Relaxed structures: PtAgCu6

One point defect at a time was put into PtAgCu6: Cu vacancy (next to 4 Ag and 8 Cu); Ag vacancy; Pt-on-Ag antisite. The perfect cell has 32 atoms. Its lattice was held, and the atoms relaxed.

PtAgCu6 (P4/mmm), relaxed in PBEsol:
{"group": "P4/mmm", "cell": {"a": 3.69, "c": 7.352}, "sites": [["Ag", "1b", 0, 0, 0.5], ["Cu", "1c", 0.5, 0.5, 0], ["Cu", "1d", 0.5, 0.5, 0.5], ["Cu", "4i", 0, 0.5, 0.2463], ["Pt", "1a", 0, 0, 0]]}

PtAgCu6 (P4/mmm), relaxed in r2SCAN+SOC:
{"group": "P4/mmm", "cell": {"a": 3.709, "c": 7.385}, "sites": [["Ag", "1b", 0, 0, 0.5], ["Cu", "1c", 0.5, 0.5, 0], ["Cu", "1d", 0.5, 0.5, 0.5], ["Cu", "4i", 0, 0.5, 0.2457], ["Pt", "1a", 0, 0, 0]]}

A neutral Cu vacancy (next to 4 Ag and 8 Cu) in PtAgCu6 (P4/mmm), 32-atom cell, relaxed in r2SCAN:
{"group": "I4/mmm", "cell": {"a": 7.42, "c": 14.779}, "sites": [["Ag", "8h", 0.2408, 0.2408, 0.5], ["Cu", "2a", 0, 0, 0], ["Cu", "4c", 0, 0.5, 0], ["Cu", "4d", 0, 0.5, 0.25], ["Cu", "4e", 0, 0, 0.2494], ["Cu", "16n", 0, 0.2502, 0.1253], ["Cu", "16n", 0, 0.2519, 0.3713], ["Pt", "8f", 0.25, 0.25, 0.25]]}

A neutral Cu vacancy (next to 4 Ag and 8 Cu) in PtAgCu6 (P4/mmm), 32-atom cell, relaxed in PBEsol:
{"group": "I4/mmm", "cell": {"a": 7.38, "c": 14.705}, "sites": [["Ag", "8h", 0.2411, 0.2411, 0.5], ["Cu", "2a", 0, 0, 0], ["Cu", "4c", 0, 0.5, 0], ["Cu", "4d", 0, 0.5, 0.25], ["Cu", "4e", 0, 0, 0.2491], ["Cu", "16n", 0, 0.2504, 0.125], ["Cu", "16n", 0, 0.2512, 0.3716], ["Pt", "8f", 0.25, 0.25, 0.25]]}

A neutral Cu vacancy (next to 4 Ag and 8 Cu) in PtAgCu6 (P4/mmm), 32-atom cell, relaxed in r2SCAN+SOC:
{"group": "I4/mmm", "cell": {"a": 7.419, "c": 14.769}, "sites": [["Ag", "8h", 0.2408, 0.2408, 0.5], ["Cu", "2a", 0, 0, 0], ["Cu", "4c", 0, 0.5, 0], ["Cu", "4d", 0, 0.5, 0.25], ["Cu", "4e", 0, 0, 0.2494], ["Cu", "16n", 0, 0.2502, 0.1253], ["Cu", "16n", 0, 0.2519, 0.3712], ["Pt", "8f", 0.25, 0.25, 0.25]]}

A neutral Ag vacancy in PtAgCu6 (P4/mmm), 32-atom cell, relaxed in r2SCAN:
{"group": "I4/mmm", "cell": {"a": 7.42, "c": 14.779}, "sites": [["Ag", "2b", 0, 0, 0.5], ["Ag", "4c", 0, 0.5, 0], ["Cu", "8f", 0.25, 0.25, 0.25], ["Cu", "8h", 0.2397, 0.2397, 0], ["Cu", "16n", 0, 0.2441, 0.1247], ["Cu", "16n", 0, 0.2512, 0.3736], ["Pt", "4d", 0, 0.5, 0.25], ["Pt", "4e", 0, 0, 0.2501]]}

A neutral Ag vacancy in PtAgCu6 (P4/mmm), 32-atom cell, relaxed in PBEsol:
{"group": "I4/mmm", "cell": {"a": 7.38, "c": 14.705}, "sites": [["Ag", "2b", 0, 0, 0.5], ["Ag", "4c", 0, 0.5, 0], ["Cu", "8f", 0.25, 0.25, 0.25], ["Cu", "8h", 0.2404, 0.2404, 0], ["Cu", "16n", 0, 0.2442, 0.1245], ["Cu", "16n", 0, 0.2512, 0.3738], ["Pt", "4d", 0, 0.5, 0.25], ["Pt", "4e", 0, 0, 0.2502]]}

A neutral Ag vacancy in PtAgCu6 (P4/mmm), 32-atom cell, relaxed in r2SCAN+SOC:
{"group": "I4/mmm", "cell": {"a": 7.419, "c": 14.769}, "sites": [["Ag", "2b", 0, 0, 0.5], ["Ag", "4c", 0, 0.5, 0], ["Cu", "8f", 0.25, 0.25, 0.25], ["Cu", "8h", 0.2397, 0.2397, 0], ["Cu", "16n", 0, 0.2442, 0.1248], ["Cu", "16n", 0, 0.2512, 0.3735], ["Pt", "4d", 0, 0.5, 0.25], ["Pt", "4e", 0, 0, 0.2501]]}

A neutral Pt-on-Ag antisite in PtAgCu6 (P4/mmm), 32-atom cell, relaxed in r2SCAN:
{"group": "I4/mmm", "cell": {"a": 7.42, "c": 14.779}, "sites": [["Ag", "2b", 0, 0, 0.5], ["Ag", "4c", 0, 0.5, 0], ["Cu", "8f", 0.25, 0.25, 0.25], ["Cu", "8h", 0.2478, 0.2478, 0], ["Cu", "16n", 0, 0.2477, 0.1265], ["Cu", "16n", 0, 0.2509, 0.3734], ["Pt", "2a", 0, 0, 0], ["Pt", "4d", 0, 0.5, 0.25], ["Pt", "4e", 0, 0, 0.2517]]}

A neutral Pt-on-Ag antisite in PtAgCu6 (P4/mmm), 32-atom cell, relaxed in PBEsol:
{"group": "I4/mmm", "cell": {"a": 7.38, "c": 14.705}, "sites": [["Ag", "2b", 0, 0, 0.5], ["Ag", "4c", 0, 0.5, 0], ["Cu", "8f", 0.25, 0.25, 0.25], ["Cu", "8h", 0.2481, 0.2481, 0], ["Cu", "16n", 0, 0.248, 0.1263], ["Cu", "16n", 0, 0.2507, 0.3736], ["Pt", "2a", 0, 0, 0], ["Pt", "4d", 0, 0.5, 0.25], ["Pt", "4e", 0, 0, 0.2514]]}

A neutral Pt-on-Ag antisite in PtAgCu6 (P4/mmm), 32-atom cell, relaxed in r2SCAN+SOC:
{"group": "I4/mmm", "cell": {"a": 7.419, "c": 14.769}, "sites": [["Ag", "2b", 0, 0, 0.5], ["Ag", "4c", 0, 0.5, 0], ["Cu", "8f", 0.25, 0.25, 0.25], ["Cu", "8h", 0.2477, 0.2477, 0], ["Cu", "16n", 0, 0.2476, 0.1265], ["Cu", "16n", 0, 0.2509, 0.3733], ["Pt", "2a", 0, 0, 0], ["Pt", "4d", 0, 0.5, 0.25], ["Pt", "4e", 0, 0, 0.2517]]}
